Au3Ga3Sn2 (Pmm2)

Au3Ga3Sn2 was derived from Ag3In3Sb2 (Pmm2; itself made from Ag3Sn by substitution) by replacing Ag by Au, then replacing In by Ga, then replacing Sb by Sn.

Method
Structure relaxed by PBE in the program GPAW. Relaxed separately: the machine-learned potential PET-OMAD-S.

Computing times, on virtual CPUs of a shared server
Method | k-points | One run
PBE (GPAW) | 8×5×7 | 3.8 min on 2 CPUs
revTPSS (VASP) | 8×5×7 | not given
PET-OMAD-S | n/a | under 1 s on 1 CPU
One run is the wall time to compute the 8-atom cell from scratch, at fixed geometry with those k-points, plus any analysis of its bands, orbitals and charges, which differs between methods.

A machine-learned potential finds that this structure, once disturbed, distorts and gains at least 56 meV per atom. Relaxed with PBE (VASP) in place of PBE (GPAW), this cell has proportions that differ by 3%, so its geometry is uncertain. The density of states is a broadened average over interpolated bands, and can be 20% or more from the value at the Fermi level itself.

Structure
data_Au3Ga3Sn2
_symmetry_space_group_name_H-M 'Pmm2'
_symmetry_Int_Tables_number 25
_cell_length_a 4.765
_cell_length_b 7.852
_cell_length_c 5.024
_cell_angle_alpha 90
_cell_angle_beta 90
_cell_angle_gamma 90
loop_
_atom_site_label
_atom_site_fract_x
_atom_site_fract_y
_atom_site_fract_z
Au1 0 0.5 0.2401
Au2 0.5 0.3097 0.0064
Ga1 0.5 0 0.1603
Ga2 0 0.2551 0.8156
Sn1 0 0 0.435
Sn2 0.5 0.5 0.5207

Stability
At 0 K, PET-OMAD-S finds a vibration that is very soft or unstable.

Properties
Property | PBE | PET-OMAD-S
Formation energy (eV/atom) | −0.042 | −0.031
Volume per atom (Å³) | 23.50 | 21.95
Density of states at E_F (states/eV per atom) | 0.47 | n/a

It has no band gap in PBE.